Crystal record: RhSc3S6 (R-3)

This crystal was derived from RhAl3S6 (R-3) by replacing Al by Sc.

We optimised the atoms and lattice with plane-wave r2SCAN in our DFT code, keeping the symmetry. For comparison we relaxed it with the hybrid HSE06 (VASP) and PBEsol (our DFT code).

Computing times, on virtual CPUs of a shared AMD EPYC server
Method | k-points | One run
r2SCAN (our DFT code) | 5×5×5 | 25 s on 1 CPU
PBEsol (our DFT code) | 5×5×5 | 45 s on 1 CPU
DD-PBE0 (VASP) | 3×3×3 | not given
HSE06 (VASP) | 3×3×3 | not given
PBEsol+DMFT (w2dynamics) | 6×6×6 | not given
One run is the wall time to compute the 10-atom cell from scratch, at fixed geometry with those k-points, plus any analysis of its bands, orbitals and charges, which differs between methods. One run of DD-PBE0 (VASP) leaves out the run for its permittivity. Semilocal runs correct the energies, forces and stresses of HSE06 (VASP) for a coarse k-mesh, and a single run's time leaves them out. DMFT's k-points and times are for primitive cells, which can have fewer atoms, and one run covers its bands and all the iterations of its loop.

The formation energy's elemental references include the S8 molecule. The HSE06 k-mesh is coarse, which can put its gap about 0.05 eV off.

The crystal is trigonal (R-3). Its primitive cell in fractional coordinates:
a, b, c = 6.711, 6.711, 6.711 Å; α, β, γ = 56.79°, 56.79°, 56.79°
Sc 0 0 0
Sc 0.6817 0.6817 0.6817
Sc 0.3183 0.3183 0.3183
S 0.7343 0.1162 0.4034
S 0.2657 0.8838 0.5966
S 0.1162 0.4034 0.7343
S 0.8838 0.5966 0.2657
S 0.4034 0.7343 0.1162
S 0.5966 0.2657 0.8838
Rh 0.5 0.5 0.5

Property | Method and value
Band gap (eV) | r2SCAN gives 0.89, HSE06 gives 1.49, PBEsol gives 0.55
Formation energy (eV/atom) | r2SCAN gives −1.745, HSE06 gives −1.700, PBEsol gives −1.557
Volume per atom (Å³) | r2SCAN gives 19.79, HSE06 gives 19.75, PBEsol gives 19.00
Bulk modulus (GPa) | PBEsol gives 74
Harmonic-mean electron mass (m_e) | r2SCAN gives 0.941, HSE06 gives 0.860, PBEsol gives 0.965
Harmonic-mean hole mass (m_e) | HSE06 gives 0.46, PBEsol gives 0.37

In r2SCAN the gap is indirect; the valence edge is mainly S p; the conduction edge is mainly Sc d and Rh d. VdW-DF2 in the program VASP disagrees on the volume per atom, giving 21.25 Å³. Dynamical mean-field theory (PBEsol+DMFT in w2dynamics; U = 4.5 eV and J = 0.67 eV on Rh d; a static U of 3 eV on S p) describes the paramagnet at 600 K. Such results depend on U and J, and a gap is typically 0.6 eV off. The paramagnet is an insulator, whose states are 26% Rh d just below the gap and 31% just above. It has a gap of about 0.9 eV and no large unscreened d moment.

At 0 K, r2SCAN finds no imaginary vibration at the zone centre.